Relaxed structures: CdZnSnO4

A uniaxial stress strained CdZnSnO4 along [001]. Positive strain is tensile. Indices refer to the conventional cell of the ordered crystal (Pmma). The atoms and the rest of the lattice relaxed, so that the only stress is the imposed one.

CdZnSnO4 (Pmma), relaxed in r2SCAN (VASP):
{"group": "Pmma", "cell": {"a": 6.186, "b": 3.262, "c": 8.966}, "sites": [["Cd", "2d", 0, 0.5, 0.5], ["O", "2e", 0.25, 0, 0.4501], ["O", "2e", 0.25, 0, 0.9951], ["O", "4j", 0.0272, 0.5, 0.2363], ["Sn", "2e", 0.25, 0, 0.2158], ["Zn", "2f", 0.25, 0.5, 0.8823]]}

CdZnSnO4 (Pmma), -1% uniaxial strain along [001], relaxed in r2SCAN (VASP):
{"group": "Pmma", "cell": {"a": 6.21, "b": 3.272, "c": 8.877}, "sites": [["Cd", "2d", 0, 0.5, 0.5], ["O", "2e", 0.25, 0, 0.4517], ["O", "2e", 0.25, 0, 0.9932], ["O", "4j", 0.0284, 0.5, 0.2358], ["Sn", "2e", 0.25, 0, 0.2156], ["Zn", "2f", 0.25, 0.5, 0.8808]]}

CdZnSnO4 (Pmma), -1% uniaxial strain along [001], relaxed in PBEsol (VASP):
{"group": "Pmma", "cell": {"a": 6.192, "b": 3.279, "c": 8.861}, "sites": [["Cd", "2d", 0, 0.5, 0.5], ["O", "2e", 0.25, 0, 0.4528], ["O", "2e", 0.25, 0, 0.9926], ["O", "4j", 0.0271, 0.5, 0.2366], ["Sn", "2e", 0.25, 0, 0.2161], ["Zn", "2f", 0.25, 0.5, 0.8813]]}

CdZnSnO4 (Pmma), -2% uniaxial strain along [001], relaxed in r2SCAN (VASP):
{"group": "Pmma", "cell": {"a": 6.235, "b": 3.283, "c": 8.788}, "sites": [["Cd", "2d", 0, 0.5, 0.5], ["O", "2e", 0.25, 0, 0.4532], ["O", "2e", 0.25, 0, 0.991], ["O", "4j", 0.0297, 0.5, 0.2352], ["Sn", "2e", 0.25, 0, 0.2154], ["Zn", "2f", 0.25, 0.5, 0.8791]]}

CdZnSnO4 (Pmma), -2% uniaxial strain along [001], relaxed in PBEsol (VASP):
{"group": "Pmma", "cell": {"a": 6.218, "b": 3.289, "c": 8.771}, "sites": [["Cd", "2d", 0, 0.5, 0.5], ["O", "2e", 0.25, 0, 0.4544], ["O", "2e", 0.25, 0, 0.9905], ["O", "4j", 0.0284, 0.5, 0.236], ["Sn", "2e", 0.25, 0, 0.2159], ["Zn", "2f", 0.25, 0.5, 0.8797]]}

CdZnSnO4 (Pmma), -3% uniaxial strain along [001], relaxed in r2SCAN (VASP):
{"group": "Pmma", "cell": {"a": 6.262, "b": 3.292, "c": 8.698}, "sites": [["Cd", "2d", 0, 0.5, 0.5], ["O", "2e", 0.25, 0, 0.4547], ["O", "2e", 0.25, 0, 0.9886], ["O", "4j", 0.0311, 0.5, 0.2345], ["Sn", "2e", 0.25, 0, 0.2149], ["Zn", "2f", 0.25, 0.5, 0.8768]]}

CdZnSnO4 (Pmma), -3% uniaxial strain along [001], relaxed in PBEsol (VASP):
{"group": "Pmma", "cell": {"a": 6.244, "b": 3.3, "c": 8.682}, "sites": [["Cd", "2d", 0, 0.5, 0.5], ["O", "2e", 0.25, 0, 0.456], ["O", "2e", 0.25, 0, 0.9884], ["O", "4j", 0.0298, 0.5, 0.2353], ["Sn", "2e", 0.25, 0, 0.2157], ["Zn", "2f", 0.25, 0.5, 0.8781]]}

CdZnSnO4 (Pmma), -3% uniaxial strain along [001], other dimensions held, relaxed in r2SCAN (VASP):
{"group": "Pmma", "cell": {"a": 6.185, "b": 3.262, "c": 8.698}, "sites": [["Cd", "2d", 0, 0.5, 0.5], ["O", "2e", 0.25, 0, 0.4547], ["O", "2e", 0.25, 0, 0.9897], ["O", "4j", 0.0296, 0.5, 0.2353], ["Sn", "2e", 0.25, 0, 0.2151], ["Zn", "2f", 0.25, 0.5, 0.877]]}

CdZnSnO4 (Pmma), -3% uniaxial strain along [001], other dimensions held, relaxed in PBEsol (VASP):
{"group": "Pmma", "cell": {"a": 6.168, "b": 3.268, "c": 8.682}, "sites": [["Cd", "2d", 0, 0.5, 0.5], ["O", "2e", 0.25, 0, 0.456], ["O", "2e", 0.25, 0, 0.9896], ["O", "4j", 0.0282, 0.5, 0.2361], ["Sn", "2e", 0.25, 0, 0.216], ["Zn", "2f", 0.25, 0.5, 0.8785]]}
